Tetragonal TaPt7 from first principles

This crystal was derived from TaPd7 (I4/mmm) by replacing Pd by Pt.

PBEsol: plane-wave DFT (VASP), gave the structure
HSE06: hybrid DFT (VASP), at the PBEsol geometry
PET-OMat-S: machine-learned potential, relaxed for itself

Computing times, on virtual CPUs of a shared Intel Xeon server
Method | k-points | One run
PBEsol (VASP) | 9×9×9 | not given
r2SCAN (Quantum ESPRESSO) | 9×9×9 | 7.2 min on 16 CPUs
mBEEF (VASP) | 9×9×9 | not given
HSE06 (VASP) | 8×8×8 | not given
PET-OMat-S | n/a | under 1 s on 1 CPU
One run is the wall time to compute the 8-atom cell from scratch, at fixed geometry with those k-points, plus any analysis of its bands, orbitals and charges, which differs between methods. HSE06 (VASP) takes its exact exchange from every second k-point along each axis.

HSE06 tends to make a metal's bands too wide and its moments too large, so a GGA is often nearer to measurement. The density of states is a broadened average over interpolated bands, and can be 20% or more from the value at the Fermi level itself.

The crystal is tetragonal (I4/mmm). Its primitive cell in POSCAR format:
TaPt7
1.0
-2.7866 0 -2.7866
2.7866 0 -2.7866
-2.7866 -7.8466 0
Pt Ta
7 1
Direct
0.5 0.5 0
0.2535 0.7465 0.493
0.7465 0.2535 0.507
0.6213 0.8787 0.7574
0.3787 0.1213 0.2426
0.1213 0.3787 0.7574
0.8787 0.6213 0.2426
0 0 0

Property | Method and value
Formation energy (eV/atom) | PBEsol gives −0.409, PET-OMat-S gives −0.415
Volume per atom (Å³) | PBEsol gives 15.23, PET-OMat-S gives 15.79
Bulk modulus (GPa) | PET-OMat-S gives 243
Density of states at E_F (states/eV per atom) | PBEsol gives 0.81, HSE06 gives 0.47

It has no band gap in PBEsol, and the states at the Fermi level are mainly Pt d. It has none in HSE06 either.

At 0 K, PET-OMat-S finds no imaginary vibration in a supercell of 32 atoms.